Trigonal Li2Sn2C3 from first principles

Li2Sn2C3 was built from Cd2Sn2C3 (R3m; itself made from Al4C3 by substitution) by replacing Cd by Li.

Method
The geometry is from PBEsol (VASP, 520 eV cutoff) under symmetry constraints. Values from the machine-learned potential SevenNet-l3i5 follow a separate relaxation.

Computing times, on virtual CPUs of a shared server
Method | k-points | One run
PBEsol (VASP) | 11×11×11 | 3.7 min on 1 CPU
r2SCAN+rVV10 (VASP) | 11×11×11 | 14 min on 2 CPUs
SevenNet-l3i5 | n/a | under 1 s on 1 CPU
One run is the wall time to compute the 7-atom cell from scratch, at fixed geometry with those k-points, plus any analysis of its bands, orbitals and charges, which differs between methods.

The density of states is a broadened average over interpolated bands, and can be 20% or more from the value at the Fermi level itself. The formation energy's elemental references include diamond-cubic C.

Structure
The crystal is trigonal (R3m). Its primitive cell in POSCAR format:
Li2Sn2C3
1.0
3.4922 0 0
-1.7461 -3.0244 0
0 2.0162 -9.1895
C Li Sn
3 2 2
Direct
0.7883 0.5766 0.3649
0.2278 0.4556 0.6833
0.0063 0.0126 0.019
0.7099 0.4198 0.1297
0.0931 0.1861 0.2792
0.3065 0.613 0.9195
0.8651 0.7303 0.5954

Stability
At 0 K, SevenNet-l3i5 finds it unstable, with imaginary vibration in a supercell of 28 atoms (down to 223i cm⁻¹). In PBEsol it is unstable against its elements.

Properties
Formation energy (eV/atom): PBEsol gives 0.867, SevenNet-l3i5 gives 0.782
Volume per atom (Å³): PBEsol gives 13.87, SevenNet-l3i5 gives 14.06
Bulk modulus (GPa): SevenNet-l3i5 gives 83
Density of states at E_F (states/eV per atom): PBEsol gives 0.32

It has no band gap in PBEsol, and the states at the Fermi level are mainly C p.